Relaxed structures from a DFT study of Ti on Ta's site in Ta3N5 (Cmcm)

They can include metastable forms and reference structures, such as a clean host or a free molecule. Learned potentials proposed many of the starting structures, and made any amorphous part.

A periodic cell (N50Ta29Ti, charge -1), relaxed in r2SCAN:
80
Lattice="0 -10.2616 0 0 0 10.2984 -9.6807 -5.1308 0" pbc="T T T"
Ta -7.755 -11.646 0.644
Ta -3.867 -11.632 0.617
Ta -9.679 -6.473 0.631
Ta -5.806 -6.501 0.62
Ta -1.917 -6.518 0.649
N -5.806 -12.235 0.756
N -7.746 -7.098 0.757
N -3.877 -7.104 0.753
N 0 -7.097 0.769
N -1.935 -1.964 0.759
N -7.747 -9.779 1.228
N -3.872 -9.78 1.225
N -0.001 -9.769 1.236
N -5.814 -4.649 1.225
N -1.938 -4.647 1.226
N -7.747 -12.678 2.574
Ta -7.758 -8.24 2.57
Ta -3.87 -8.238 2.571
Ti -0.015 -8.224 2.577
N -5.813 -7.557 2.572
N -1.944 -7.547 2.571
Ta -5.835 -3.107 2.571
Ta -1.949 -3.109 2.57
N -3.878 -2.429 2.572
N -0.005 -2.436 2.572
N -9.679 -14.901 3.912
N -7.74 -9.778 3.921
N -3.868 -9.78 3.921
N -5.808 -4.649 3.922
N -1.936 -4.647 3.919
N -5.808 -12.235 4.386
N -7.748 -7.096 4.382
N -3.878 -7.105 4.387
N -0.004 -7.098 4.368
N -1.937 -1.966 4.383
Ta -7.758 -11.646 4.498
Ta -3.871 -11.632 4.529
Ta -5.811 -6.501 4.527
Ta -1.924 -6.513 4.503
Ta 0 -1.345 4.521
Ta 0 -8.888 5.722
Ta -7.748 -8.904 5.761
Ta -3.87 -8.891 5.763
Ta -5.806 -3.761 5.764
Ta -1.927 -3.772 5.761
N -7.739 -13.42 5.901
N -9.675 -8.294 5.912
N -5.807 -8.295 5.91
N -1.933 -8.291 5.904
N -3.864 -3.165 5.909
N -7.754 -10.749 6.367
N -3.873 -10.746 6.372
N -9.68 -5.607 6.369
N -5.81 -5.614 6.372
N -1.927 -5.619 6.366
N -5.801 -12.964 7.721
N -9.672 -12.945 7.723
Ta -7.74 -12.278 7.721
Ta -3.855 -12.284 7.724
N -7.738 -7.826 7.724
N -3.863 -7.833 7.722
Ta -5.794 -7.153 7.724
Ta -9.665 -7.142 7.725
Ta -1.908 -7.148 7.725
N -1.926 -2.695 7.72
N -7.744 -10.75 9.076
N -3.868 -10.745 9.069
N -9.675 -5.608 9.075
N -5.802 -5.616 9.07
N -1.925 -5.619 9.073
N -7.739 -13.424 9.543
N -9.677 -8.301 9.532
N -5.807 -8.297 9.536
N -1.933 -8.29 9.544
N -3.865 -3.166 9.536
Ta -7.751 -8.902 9.681
Ta -3.872 -8.89 9.679
Ta 0 -8.887 9.721
Ta -5.81 -3.761 9.679
Ta -1.93 -3.776 9.681

A periodic cell (N50Ta29Ti, charge +1), relaxed in r2SCAN:
80
Lattice="0 -10.2616 0 0 0 10.2984 -9.6807 -5.1308 0" pbc="T T T"
Ta -7.735 -11.666 0.648
Ta -3.855 -11.631 0.633
Ta -5.817 -6.5 0.626
Ta -1.941 -6.533 0.65
N -0.004 -7.26 0.702
N -3.876 -7.101 0.749
Ta -9.674 -6.52 0.652
N -5.807 -12.228 0.75
N -7.74 -7.118 0.782
N -1.941 -1.991 0.775
N -7.772 -9.805 1.22
N -3.872 -9.773 1.23
N -1.905 -4.673 1.219
N -5.815 -4.643 1.227
N -0.013 -10.017 1.826
N -7.756 -12.62 2.573
Ta -7.752 -8.277 2.576
Ta -3.876 -8.229 2.575
Ti -0.018 -8.167 2.572
N -5.797 -7.569 2.575
N -1.937 -7.484 2.574
Ta -5.827 -3.099 2.575
Ta -1.946 -3.143 2.574
N -0.005 -2.562 2.572
N -3.893 -2.434 2.573
N -0.004 -10.038 3.254
N -7.764 -9.806 3.929
N -3.864 -9.773 3.921
N -1.912 -4.672 3.927
N -5.812 -4.642 3.924
N -5.81 -12.229 4.395
N -0.005 -7.276 4.449
N -7.741 -7.116 4.363
N -3.876 -7.101 4.398
N -1.94 -1.987 4.366
Ta -7.74 -11.667 4.504
Ta -3.855 -11.631 4.518
Ta -9.676 -6.496 4.467
Ta -5.821 -6.499 4.524
Ta -1.942 -6.532 4.503
Ta -7.761 -8.896 5.754
Ta -3.901 -8.891 5.754
Ta -5.777 -3.761 5.757
Ta -1.92 -3.76 5.752
N -7.708 -13.429 5.949
N -5.829 -8.291 5.92
N -9.676 -8.228 5.909
N -3.845 -3.159 5.914
Ta -9.679 -13.851 5.963
N -1.964 -8.294 5.953
N -0.002 -0.401 6.211
N -7.744 -10.739 6.366
N -3.866 -10.737 6.365
N -5.808 -5.607 6.368
N -1.94 -5.607 6.364
N -9.676 -12.901 7.733
N -5.75 -12.912 7.725
Ta -7.604 -12.215 7.728
Ta -3.808 -12.246 7.724
N -7.779 -7.784 7.721
N -3.916 -7.791 7.726
Ta -9.664 -7.057 7.715
Ta -5.841 -7.121 7.723
Ta -2.058 -7.084 7.727
N -1.887 -2.653 7.721
N -7.726 -10.736 9.077
N -3.855 -10.738 9.081
N -5.807 -5.608 9.079
N -1.958 -5.605 9.078
N 0 -0.403 9.22
N -7.71 -13.429 9.506
Ta -0.001 -8.725 9.505
N -5.831 -8.292 9.529
N -1.964 -8.297 9.503
N -9.677 -8.232 9.526
N -3.847 -3.16 9.534
Ta -7.76 -8.896 9.696
Ta -3.904 -8.892 9.692
Ta -5.779 -3.763 9.69
Ta -1.927 -3.761 9.695

A periodic cell (N50Ta29Ti, charge +3), relaxed in r2SCAN:
80
Lattice="0 -10.2616 0 0 0 10.2984 -9.6807 -5.1308 0" pbc="T T T"
Ta -7.725 -11.663 0.635
Ta -3.871 -11.624 0.635
Ta -9.676 -6.728 0.573
Ta -5.798 -6.494 0.628
Ta -1.946 -6.532 0.642
N -0.001 -7.258 0.673
N -3.869 -7.107 0.75
N -5.809 -12.231 0.75
N -7.729 -7.086 0.803
N -1.949 -1.958 0.797
N -7.763 -9.797 1.207
N -3.871 -9.772 1.229
N -1.92 -4.664 1.206
N -5.814 -4.64 1.226
N -0.005 -9.993 1.947
N -7.758 -12.621 2.573
Ta -7.727 -8.283 2.571
Ta -3.879 -8.233 2.573
Ti -0.001 -8.044 2.573
N -5.786 -7.576 2.573
N -1.925 -7.47 2.573
Ta -1.97 -3.155 2.571
Ta -5.82 -3.104 2.573
N -0.002 -2.541 2.573
N -3.895 -2.449 2.572
N -0.002 -9.998 3.194
N -7.755 -9.796 3.94
N -3.861 -9.772 3.919
N -1.914 -4.664 3.941
N -5.811 -4.641 3.923
N -7.73 -7.086 4.343
N -1.95 -1.96 4.348
N -5.811 -12.23 4.394
N -3.871 -7.106 4.394
Ta -7.729 -11.661 4.513
Ta -3.873 -11.624 4.514
N -0.002 -7.258 4.473
Ta -5.801 -6.494 4.522
Ta -1.948 -6.53 4.505
Ta -9.678 -6.727 4.571
Ta -7.723 -8.917 5.769
Ta -3.901 -8.894 5.754
Ta -5.781 -3.764 5.756
Ta -1.964 -3.782 5.77
N -7.709 -13.425 5.946
N -5.832 -8.288 5.917
N -1.967 -8.296 5.945
N -9.677 -8.236 5.88
N -3.848 -3.16 5.914
Ta -0.002 -8.707 5.971
N -9.68 -5.528 6.191
N -7.733 -10.739 6.377
N -3.877 -10.739 6.361
N -5.802 -5.608 6.365
N -1.966 -5.607 6.376
N -5.744 -12.911 7.724
Ta -7.584 -12.229 7.725
Ta -3.806 -12.229 7.724
N -7.808 -7.767 7.723
N -3.929 -7.791 7.724
N -0.001 -7.768 7.723
Ta -5.852 -7.106 7.723
Ta -2.08 -7.093 7.723
Ta -9.668 -6.978 7.722
N -1.866 -2.636 7.723
N -7.72 -10.738 9.069
N -3.867 -10.739 9.083
N -5.797 -5.609 9.08
N -1.959 -5.607 9.069
N -9.678 -5.528 9.251
N -7.711 -13.427 9.501
Ta -0.005 -8.706 9.473
N -5.833 -8.288 9.531
N -1.968 -8.297 9.503
N -3.85 -3.161 9.533
N -9.678 -8.237 9.565
Ta -7.724 -8.915 9.675
Ta -3.904 -8.894 9.69
Ta -5.783 -3.766 9.688
Ta -1.967 -3.782 9.672

A periodic cell (N50Ta29Ti, atomic moments summing to 0.7 μB), relaxed in r2SCAN:
80
Lattice="0 -10.2616 0 0 0 10.2984 -9.6807 -5.1308 0" pbc="T T T"
Ta -3.857 -11.631 0.635
Ta -9.678 -6.485 0.63
Ta -5.818 -6.498 0.625
N -5.808 -12.225 0.749
Ta -7.744 -11.661 0.65
N -0.003 -7.24 0.718
Ta -1.934 -6.527 0.652
N -7.744 -7.108 0.77
N -3.875 -7.098 0.75
N -1.938 -1.983 0.768
N -7.769 -9.796 1.218
N -3.876 -9.772 1.232
N -1.91 -4.666 1.226
N -5.815 -4.64 1.228
N -9.677 -15.137 1.825
N -7.749 -12.622 2.571
Ta -7.771 -8.258 2.57
Ta -3.879 -8.223 2.575
Ti -0.02 -8.166 2.57
N -5.802 -7.556 2.573
N -1.943 -7.492 2.574
Ta -5.827 -3.091 2.573
Ta -1.933 -3.125 2.582
N -0.009 -2.54 2.572
N -3.89 -2.421 2.574
N -0.008 -10.026 3.273
N -7.767 -9.797 3.923
N -3.868 -9.77 3.922
N -1.911 -4.665 3.928
N -5.812 -4.64 3.92
N -5.811 -12.227 4.395
N -0.002 -7.252 4.429
N -7.745 -7.104 4.369
N -3.874 -7.096 4.394
N -1.941 -1.979 4.378
Ta -7.749 -11.66 4.497
Ta -3.86 -11.628 4.519
Ta -9.679 -6.467 4.503
Ta -5.821 -6.498 4.521
Ta -1.935 -6.529 4.502
Ta -7.761 -8.895 5.749
Ta -3.894 -8.889 5.757
Ta -5.781 -3.76 5.754
Ta -1.919 -3.761 5.759
Ta -9.678 -13.889 5.929
N -7.713 -13.43 5.936
N -9.675 -8.259 5.904
N -5.822 -8.289 5.914
N -1.956 -8.294 5.938
N -3.852 -3.157 5.913
N -0.004 -0.415 6.287
N -7.747 -10.743 6.364
N -3.866 -10.736 6.369
N -5.805 -5.606 6.368
N -1.938 -5.612 6.367
N -9.676 -12.95 7.731
N -5.764 -12.919 7.724
Ta -3.817 -12.254 7.725
Ta -7.629 -12.228 7.723
N -7.76 -7.798 7.721
N -3.901 -7.794 7.726
Ta -9.661 -7.092 7.718
Ta -5.83 -7.126 7.721
Ta -2.028 -7.096 7.729
N -1.904 -2.674 7.722
N -7.736 -10.741 9.072
N -3.855 -10.738 9.081
N -5.806 -5.606 9.076
N -1.949 -5.611 9.079
N -9.664 -5.548 9.152
N -7.717 -13.426 9.515
Ta -0.003 -8.763 9.529
N -9.678 -8.264 9.531
N -5.823 -8.291 9.534
N -1.958 -8.3 9.518
N -3.853 -3.159 9.536
Ta -7.762 -8.897 9.685
Ta -3.899 -8.892 9.695
Ta -5.786 -3.759 9.688
Ta -1.924 -3.76 9.702

A periodic cell (N50Ta29Ti, charge +2, atomic moments summing to 0.7 μB), relaxed in r2SCAN:
80
Lattice="0 -10.2616 0 0 0 10.2984 -9.6807 -5.1308 0" pbc="T T T"
Ta -7.732 -11.665 0.642
Ta -3.866 -11.628 0.633
Ta -9.675 -6.617 0.62
Ta -5.805 -6.499 0.627
Ta -1.94 -6.534 0.646
N -5.808 -12.229 0.75
N -0.001 -7.261 0.687
N -3.872 -7.105 0.75
N -7.736 -7.106 0.79
N -1.942 -1.977 0.784
N -7.777 -9.802 1.215
N -3.872 -9.773 1.228
N -1.904 -4.67 1.213
N -5.814 -4.643 1.225
N -0.005 -10.011 1.89
N -7.753 -12.622 2.572
Ta -7.737 -8.282 2.574
Ta -3.875 -8.232 2.574
Ti -0.006 -8.121 2.572
N -5.793 -7.571 2.574
N -1.931 -7.475 2.574
Ta -1.957 -3.152 2.572
Ta -5.823 -3.103 2.573
N -0.002 -2.545 2.572
N -3.889 -2.44 2.573
N -9.679 -15.154 3.24
N -7.769 -9.802 3.934
N -3.861 -9.774 3.921
N -1.901 -4.669 3.933
N -5.813 -4.642 3.923
N -5.809 -12.231 4.394
N -7.737 -7.108 4.357
N -3.873 -7.105 4.396
N -1.942 -1.978 4.36
Ta -7.735 -11.664 4.508
Ta -3.866 -11.629 4.517
N -0.002 -7.264 4.46
Ta -9.677 -6.608 4.516
Ta -5.809 -6.497 4.523
Ta -1.942 -6.532 4.503
Ta -7.746 -8.901 5.76
Ta -3.902 -8.894 5.755
Ta -5.779 -3.765 5.758
Ta -1.94 -3.769 5.759
N -7.711 -13.428 5.949
N -5.832 -8.291 5.919
N -9.678 -8.22 5.888
N -3.846 -3.16 5.915
Ta -0.001 -8.712 5.959
N -1.964 -8.295 5.95
N 0.001 -0.394 6.207
N -7.742 -10.737 6.369
N -3.869 -10.739 6.364
N -5.808 -5.609 6.367
N -1.955 -5.605 6.369
N -9.679 -12.897 7.724
N -5.749 -12.913 7.723
Ta -7.592 -12.215 7.725
Ta -3.811 -12.241 7.724
N -7.796 -7.774 7.722
N -3.924 -7.791 7.725
Ta -5.847 -7.117 7.723
Ta -2.073 -7.083 7.724
Ta -9.669 -7.024 7.719
N -1.878 -2.643 7.723
N -7.726 -10.735 9.073
N -3.858 -10.74 9.081
N -5.805 -5.609 9.08
N -1.955 -5.604 9.074
N -9.68 -5.523 9.234
N -7.713 -13.427 9.5
Ta -0.005 -8.712 9.488
N -5.833 -8.292 9.53
N -1.966 -8.296 9.5
N -3.848 -3.162 9.533
N -9.678 -8.221 9.556
Ta -7.746 -8.902 9.688
Ta -3.905 -8.895 9.689
Ta -5.781 -3.764 9.687
Ta -1.944 -3.769 9.685

A periodic cell (N50Ta29Ti, charge -2, atomic moments summing to 0.8 μB), relaxed in r2SCAN:
80
Lattice="0 -10.2616 0 0 0 10.2984 -9.6807 -5.1308 0" pbc="T T T"
Ta -7.755 -11.662 0.648
Ta -3.866 -11.639 0.612
Ta -9.675 -6.47 0.615
Ta -5.802 -6.499 0.617
N -5.796 -12.24 0.745
N -3.885 -7.112 0.733
N -0.001 -7.104 0.739
Ta -1.916 -6.528 0.653
N -7.746 -7.1 0.752
N -1.926 -1.965 0.759
N -9.678 -14.898 1.225
N -7.75 -9.786 1.224
N -3.87 -9.783 1.222
N -1.934 -4.653 1.223
N -5.807 -4.646 1.222
N -7.737 -12.666 2.569
Ta -7.754 -8.243 2.566
Ta -3.867 -8.238 2.568
Ti -0.012 -8.215 2.565
N -9.679 -7.57 2.568
N -5.813 -7.554 2.567
N -1.953 -7.535 2.568
Ta -5.831 -3.096 2.567
Ta -1.941 -3.106 2.568
N -3.868 -2.425 2.568
N -7.747 -9.785 3.915
N -3.875 -9.782 3.915
N -0.005 -9.768 3.911
N -1.941 -4.652 3.914
N -5.814 -4.647 3.915
N -5.795 -12.24 4.389
N -7.747 -7.101 4.382
N -3.884 -7.113 4.4
N -0.001 -7.099 4.393
N -1.928 -1.968 4.376
Ta -7.759 -11.66 4.489
Ta -3.869 -11.637 4.526
Ta -9.675 -6.473 4.515
Ta -5.803 -6.501 4.518
Ta -1.917 -6.525 4.485
Ta -9.677 -14.016 5.723
Ta -7.754 -8.912 5.754
Ta -3.873 -8.89 5.759
Ta -5.805 -3.761 5.759
Ta -1.932 -3.783 5.756
N -7.737 -13.428 5.9
N -9.674 -8.303 5.907
N -5.812 -8.3 5.908
N -1.938 -8.296 5.904
N -3.858 -3.17 5.903
N -7.737 -10.755 6.365
N -3.863 -10.749 6.368
N -9.673 -5.611 6.364
N -5.802 -5.616 6.366
N -1.928 -5.623 6.364
N -5.795 -12.966 7.718
N -9.674 -12.947 7.718
Ta -7.731 -12.283 7.717
Ta -3.847 -12.288 7.718
N -7.739 -7.83 7.718
N -3.87 -7.84 7.716
Ta -5.801 -7.159 7.717
Ta -1.911 -7.153 7.718
Ta -9.667 -7.149 7.716
N -1.923 -2.696 7.717
N -7.736 -10.756 9.069
N -3.865 -10.75 9.064
N -9.674 -5.612 9.066
N -5.805 -5.616 9.065
N -1.933 -5.624 9.069
N -7.737 -13.428 9.535
N -9.675 -8.305 9.528
N -5.812 -8.302 9.527
N -1.939 -8.298 9.532
N -3.857 -3.169 9.533
Ta -9.679 -14.011 9.709
Ta -7.754 -8.913 9.679
Ta -3.874 -8.89 9.674
Ta -5.807 -3.759 9.671
Ta -1.932 -3.784 9.679

A periodic cell (N50Ta29Ti, charge -1), relaxed in r2SCAN:
80
Lattice="0 -10.2616 0 0 0 10.2984 -9.6807 -5.1308 0" pbc="T T T"
Ta -7.745 -11.632 0.612
Ta -3.868 -11.635 0.616
Ta -9.678 -6.498 0.623
Ta -5.807 -6.503 0.617
Ta -1.929 -6.501 0.611
N -5.808 -12.234 0.757
N -7.746 -7.099 0.759
N -3.875 -7.103 0.756
N -0.002 -7.095 0.755
N -1.938 -1.969 0.758
N -7.749 -9.78 1.223
N -3.878 -9.782 1.224
N -0.002 -9.779 1.229
N -5.808 -4.65 1.225
N -1.937 -4.649 1.223
N -7.747 -12.694 2.571
Ta -7.768 -8.247 2.577
Ta -3.887 -8.243 2.572
Ta -0.014 -8.246 2.598
N -5.817 -7.565 2.573
N -1.946 -7.567 2.571
Ta -5.821 -3.112 2.574
Ta -1.941 -3.116 2.578
N -3.875 -2.434 2.574
N -0.006 -2.443 2.566
N -9.68 -14.891 3.93
N -7.745 -9.784 3.928
N -3.867 -9.782 3.921
N -5.809 -4.65 3.921
N -1.936 -4.653 3.926
N -5.809 -12.236 4.386
N -7.752 -7.092 4.384
N -3.878 -7.104 4.385
N -0.003 -7.088 4.376
N -1.934 -1.963 4.386
Ta -7.756 -11.652 4.546
Ta -3.869 -11.632 4.535
Ta -5.814 -6.5 4.533
Ta -1.927 -6.522 4.547
Ta -0.001 -1.319 4.564
Ti -9.679 -14.018 5.748
Ta -7.744 -8.898 5.758
Ta -3.851 -8.889 5.765
Ta -5.824 -3.758 5.768
Ta -1.93 -3.767 5.758
N -7.753 -13.418 5.907
N -9.675 -8.301 5.916
N -5.802 -8.295 5.908
N -1.919 -8.287 5.908
N -3.868 -3.165 5.909
N -7.744 -10.744 6.381
N -3.869 -10.746 6.374
N -9.679 -5.587 6.367
N -5.813 -5.614 6.373
N -1.931 -5.613 6.38
N -5.8 -12.975 7.721
N -9.673 -12.948 7.747
Ta -7.75 -12.303 7.702
Ta -3.857 -12.286 7.719
N -7.738 -7.82 7.723
N -3.866 -7.843 7.723
Ta -5.793 -7.156 7.718
Ta -1.9 -7.172 7.702
Ta -9.665 -7.12 7.703
N -1.927 -2.688 7.722
N -7.745 -10.749 9.069
N -3.874 -10.748 9.07
N -9.676 -5.609 9.077
N -5.798 -5.617 9.07
N -1.928 -5.619 9.068
N -7.737 -13.428 9.54
N -9.678 -8.291 9.532
N -5.809 -8.295 9.536
N -1.937 -8.298 9.539
N -3.865 -3.165 9.536
Ta -7.754 -8.898 9.671
Ta -3.876 -8.893 9.675
Ta -0.001 -8.887 9.678
Ta -5.808 -3.763 9.675
Ta -1.929 -3.77 9.671

A periodic cell (N50Ta29Ti, charge +1), relaxed in r2SCAN:
80
Lattice="0 -10.2616 0 0 0 10.2984 -9.6807 -5.1308 0" pbc="T T T"
Ta -7.746 -11.678 0.647
Ta -3.887 -11.645 0.632
Ta -5.785 -6.515 0.635
Ta -1.923 -6.548 0.648
N -7.737 -7.116 0.74
Ta -9.674 -6.535 0.651
N -1.943 -1.986 0.743
N -5.823 -12.257 0.76
N 0 -7.178 0.788
N -3.857 -7.126 0.76
N -9.679 -14.957 1.227
N -7.729 -9.815 1.233
N -3.862 -9.8 1.236
N -5.818 -4.669 1.234
N -1.958 -4.684 1.234
Ta -7.688 -8.282 2.536
N -5.787 -7.588 2.55
Ta -2.01 -3.148 2.539
N 0 -2.481 2.492
N -7.754 -12.707 2.591
Ta -3.862 -8.27 2.582
N -1.931 -7.571 2.592
Ta -5.84 -3.14 2.586
N -3.897 -2.457 2.552
Ta -0.01 -8.334 2.654
N -7.725 -9.772 3.936
N -3.857 -9.78 3.939
N -5.822 -4.648 3.941
N -1.941 -4.641 3.936
N -0.003 -9.823 4.047
N -7.711 -7.14 4.331
N -1.966 -2.007 4.332
N -5.795 -12.225 4.382
N -3.886 -7.097 4.381
N -0.001 -7.058 4.388
Ta -9.674 -6.724 4.388
Ta -7.714 -11.62 4.548
Ta -3.866 -11.631 4.542
Ta -5.808 -6.497 4.548
Ta -1.964 -6.489 4.543
N -0.013 -10.26 5.476
Ta -7.721 -8.873 5.767
Ta -3.854 -8.882 5.776
Ta -5.826 -3.749 5.784
Ta -1.957 -3.74 5.766
N -7.713 -13.336 5.93
Ti -0.003 -8.465 5.856
N -5.804 -8.291 5.922
N -1.964 -8.199 5.933
N -9.675 -8.116 5.929
N -3.869 -3.164 5.92
N -7.762 -10.702 6.397
N -3.844 -10.744 6.377
N -5.831 -5.613 6.38
N -1.926 -5.569 6.396
N -5.79 -12.969 7.744
Ta -7.702 -12.266 7.733
Ta -3.863 -12.273 7.738
N -3.885 -7.837 7.75
Ta -5.796 -7.144 7.741
Ta -1.962 -7.131 7.732
N -9.678 -12.89 7.76
N -7.727 -7.846 7.759
N -1.945 -2.7 7.753
Ta -9.674 -7.277 7.925
N -9.678 -5.635 8.977
N -7.707 -10.763 9.095
N -3.878 -10.76 9.084
N -5.801 -5.629 9.084
N -1.964 -5.631 9.096
N -7.753 -13.441 9.534
N -1.925 -8.311 9.535
N 0 -3.227 9.542
N -5.787 -8.316 9.556
N -3.891 -3.186 9.552
Ta -7.675 -8.934 9.69
Ta -3.859 -8.91 9.688
Ta -0.003 -8.887 9.681
Ta -5.825 -3.78 9.688
Ta -2.01 -3.805 9.7

A periodic cell (N50Ta29Ti, charge +3), relaxed in r2SCAN:
80
Lattice="0 -10.2616 0 0 0 10.2984 -9.6807 -5.1308 0" pbc="T T T"
Ta -7.669 -11.642 0.596
Ta -3.865 -11.623 0.618
Ta -5.809 -6.495 0.619
Ta -2.002 -6.51 0.603
N -9.68 -12.218 0.749
N -5.793 -12.239 0.747
N -3.885 -7.109 0.742
Ta -9.676 -6.504 0.669
N -7.755 -7.105 0.756
N -1.927 -1.979 0.759
N -7.681 -9.801 1.217
N -3.858 -9.784 1.219
N -5.819 -4.652 1.219
N -2.017 -4.669 1.219
N 0 -9.782 1.305
Ta -0.006 -8.122 2.398
Ta -7.659 -8.299 2.532
N -5.787 -7.581 2.546
Ta -2.034 -3.167 2.537
N 0 -2.542 2.522
N -7.738 -12.697 2.561
Ta -3.876 -8.266 2.566
N -1.943 -7.559 2.553
Ta -5.822 -3.14 2.571
N -3.897 -2.447 2.558
N -7.713 -9.776 3.941
N -3.868 -9.779 3.923
N -5.819 -4.65 3.926
N -1.937 -4.645 3.939
N -7.709 -7.097 4.341
N -0.002 -7.116 4.342
N -5.811 -12.241 4.38
N -3.869 -7.112 4.37
Ta -9.675 -6.93 4.399
N -1.97 -1.972 4.35
Ta -7.719 -11.637 4.518
Ta -3.889 -11.625 4.532
Ta -5.785 -6.492 4.542
Ta -1.954 -6.502 4.518
N -0.008 -10.027 4.551
Ta -7.696 -8.916 5.786
Ta -3.861 -8.889 5.759
N -9.67 -5.258 5.781
Ta -5.823 -3.753 5.769
Ta -1.987 -3.781 5.789
N -7.734 -13.377 5.932
Ti -0.005 -8.407 5.887
N -5.798 -8.288 5.918
N -9.675 -8.246 5.937
N -1.945 -8.249 5.936
N -3.878 -3.161 5.911
N -7.734 -10.739 6.38
N -3.858 -10.743 6.367
N -5.814 -5.612 6.37
N -1.972 -5.608 6.377
N -5.789 -12.967 7.733
Ta -7.68 -12.264 7.737
Ta -3.865 -12.262 7.721
N -7.736 -7.827 7.74
N -3.885 -7.834 7.742
Ta -5.796 -7.135 7.724
Ta -1.987 -7.129 7.741
N -1.939 -2.689 7.732
N -9.679 -12.88 7.785
Ta -9.673 -7.271 7.918
N -9.678 -5.624 9.022
N -3.865 -10.751 9.073
N -7.689 -10.739 9.073
N -5.814 -5.62 9.072
N -1.973 -5.607 9.074
N -7.748 -13.425 9.543
N -5.796 -8.295 9.544
N -1.928 -8.298 9.544
N -3.883 -3.165 9.539
N 0.001 -3.193 9.544
Ta -0.003 -8.875 9.617
Ta -7.677 -8.902 9.678
Ta -3.872 -8.904 9.668
Ta -5.811 -3.777 9.67
Ta -2.009 -3.772 9.686

A periodic cell (N50Ta29Ti, atomic moments summing to 0.8 μB), relaxed in r2SCAN:
80
Lattice="0 -10.2616 0 0 0 10.2984 -9.6807 -5.1308 0" pbc="T T T"
Ta -7.748 -11.686 0.641
Ta -3.885 -11.645 0.63
Ta -9.675 -6.529 0.643
Ta -5.787 -6.513 0.631
N -7.741 -7.116 0.741
Ta -1.924 -6.553 0.656
N -1.941 -1.987 0.743
N -9.678 -12.299 0.793
N -5.815 -12.256 0.764
N -3.863 -7.123 0.76
N -7.729 -9.818 1.235
N -3.868 -9.8 1.237
N -0.012 -9.823 1.229
N -5.815 -4.669 1.233
N -1.952 -4.685 1.238
Ta -7.689 -8.281 2.538
N -5.793 -7.588 2.548
Ta -2.003 -3.149 2.545
N 0 -2.478 2.492
N -7.746 -12.71 2.587
Ta -3.866 -8.267 2.583
N -1.937 -7.574 2.588
Ta -5.835 -3.138 2.584
N -3.888 -2.456 2.553
Ta -0.011 -8.324 2.654
N -7.725 -9.774 3.936
N -3.859 -9.779 3.938
N -5.822 -4.649 3.938
N -1.944 -4.641 3.942
N -0.006 -9.817 4.042
N -7.715 -7.142 4.331
N -1.963 -2.005 4.331
N -9.68 -12.178 4.369
N -5.787 -12.22 4.371
N -3.891 -7.097 4.379
Ta -9.672 -6.711 4.39
Ta -7.713 -11.629 4.544
Ta -3.861 -11.63 4.543
Ta -5.805 -6.496 4.546
Ta -1.959 -6.496 4.549
N -0.016 -10.245 5.474
Ta -7.72 -8.871 5.765
Ta -3.848 -8.875 5.776
Ta -5.83 -3.748 5.786
Ta -1.961 -3.744 5.774
Ti -9.679 -13.574 5.864
N -7.706 -13.332 5.912
N -5.809 -8.295 5.922
N -1.97 -8.198 5.932
N -9.678 -8.104 5.932
N -3.867 -3.162 5.912
N -7.767 -10.705 6.395
N -3.842 -10.745 6.379
N -5.826 -5.617 6.38
N -1.917 -5.573 6.402
N -5.787 -12.977 7.749
Ta -7.707 -12.272 7.727
Ta -3.868 -12.276 7.734
Ta -5.796 -7.154 7.737
Ta -1.953 -7.143 7.739
N -9.678 -12.893 7.774
N -7.729 -7.851 7.758
N -3.888 -7.844 7.752
N -1.948 -2.707 7.76
Ta -9.676 -7.286 7.921
N -9.663 -5.632 8.968
N -7.701 -10.766 9.092
N -3.877 -10.76 9.083
N -5.807 -5.633 9.079
N -1.975 -5.636 9.099
N -9.679 -8.369 9.537
N -7.748 -13.438 9.553
N -5.792 -8.317 9.554
N -1.931 -8.311 9.551
N -3.888 -3.187 9.563
Ta -7.676 -8.938 9.698
Ta -3.86 -8.906 9.688
Ta -0.006 -8.887 9.676
Ta -5.829 -3.78 9.679
Ta -2.012 -3.808 9.7
